Relaxed structures: PbSe2

Films of PbSe2 with (110) faces were cut to different thicknesses. Each has the bulk's composition, and bare surfaces. The in-plane lattice was held at the bulk's, and all atoms relaxed.

The (110) surface of PbSe2 (Pa-3), 5.1 Å film, relaxed in PBEsol:
12
Lattice="7.1442 0 0 0 10.1035 0 0 0 17.4615" pbc="T T F"
Se 6.337 2.284 6.631
Pb 3.669 2.567 7.388
Pb 3.624 7.687 7.546
Se 6.516 6.629 7.808
Se 0.794 8.523 7.825
Se 0.494 2.41 8.584
Se 4.066 0.116 8.878
Se 4.366 4.107 9.637
Se 2.944 6 9.653
Pb 0.051 4.942 9.916
Pb 0.097 10.062 10.074
Se 2.764 0.242 10.831

The (110) surface of PbSe2 (Pa-3), 5.1 Å film, relaxed in r2SCAN:
12
Lattice="7.2283 0 0 0 10.2223 0 0 0 17.4615" pbc="T T F"
Se 6.439 2.37 6.645
Pb 3.752 2.595 7.381
Pb 3.621 7.754 7.531
Se 6.603 6.716 7.792
Se 0.779 8.619 7.806
Se 0.491 2.472 8.614
Se 4.106 0.084 8.847
Se 4.393 4.158 9.656
Se 2.989 6.062 9.669
Pb 0.007 5.024 9.931
Pb 0.138 10.183 10.081
Se 2.825 0.185 10.816

The (110) surface of PbSe2 (Pa-3), 7.6 Å film, relaxed in PBEsol:
18
Lattice="7.1442 0 0 0 10.1035 0 0 0 19.9874" pbc="T T F"
Se 6.776 1.581 6.787
Pb 3.979 1.98 7.253
Se 0.925 8.488 7.624
Se 6.567 6.723 7.688
Pb 3.475 7.082 8.275
Se 0.938 2.448 8.515
Se 4.258 9.849 9.05
Se 4.455 3.847 9.176
Pb 0 0 9.994
Pb 0 5.052 9.994
Se 2.689 6.256 10.811
Se 2.886 0.254 10.937
Se 6.206 7.655 11.473
Pb 3.669 3.022 11.713
Se 0.577 3.381 12.299
Se 6.219 1.615 12.363
Pb 3.165 8.123 12.735
Se 0.368 8.522 13.201

The (110) surface of PbSe2 (Pa-3), 7.6 Å film, relaxed in r2SCAN:
18
Lattice="7.2283 0 0 0 10.2223 0 0 0 19.9874" pbc="T T F"
Se 6.823 1.926 6.647
Pb 4.059 2.036 7.223
Se 6.732 6.739 7.622
Se 0.914 8.576 7.642
Pb 3.464 7.176 8.271
Se 0.821 2.494 8.539
Se 4.288 9.958 9.053
Se 4.49 3.874 9.178
Pb 0 0 9.994
Pb 0 5.111 9.994
Se 2.739 6.348 10.809
Se 2.94 0.264 10.934
Se 6.407 7.729 11.448
Pb 3.765 3.046 11.716
Se 6.314 1.647 12.346
Se 0.496 3.483 12.365
Pb 3.169 8.186 12.764
Se 0.405 8.297 13.34

The (110) surface of PbSe2 (Pa-3), 10.1 Å film, relaxed in PBEsol:
24
Lattice="7.1442 0 0 0 10.1035 0 0 0 22.5132" pbc="T T F"
Se 6.041 1.471 7.056
Pb 4.06 8.216 7.375
Se 6.665 6.87 7.62
Pb 3.525 2.813 7.662
Se 1.128 8.47 8.27
Se 0.456 2.468 8.522
Se 4.156 0.43 9.108
Se 2.867 6.452 9.215
Se 4.253 4.372 9.868
Pb 7.088 5.135 9.914
Pb 7.068 0.158 10.355
Se 2.701 0.024 11.082
Se 6.274 7.553 11.431
Pb 3.496 7.42 12.158
Pb 3.516 2.442 12.6
Se 0.681 3.205 12.645
Se 6.44 1.126 13.299
Se 0.584 7.147 13.406
Se 4.028 5.109 13.991
Se 4.7 9.211 14.243
Se 3.093 0.707 14.893
Pb 7.097 4.764 14.852
Pb 0.488 9.465 15.138
Se 2.469 6.106 15.457
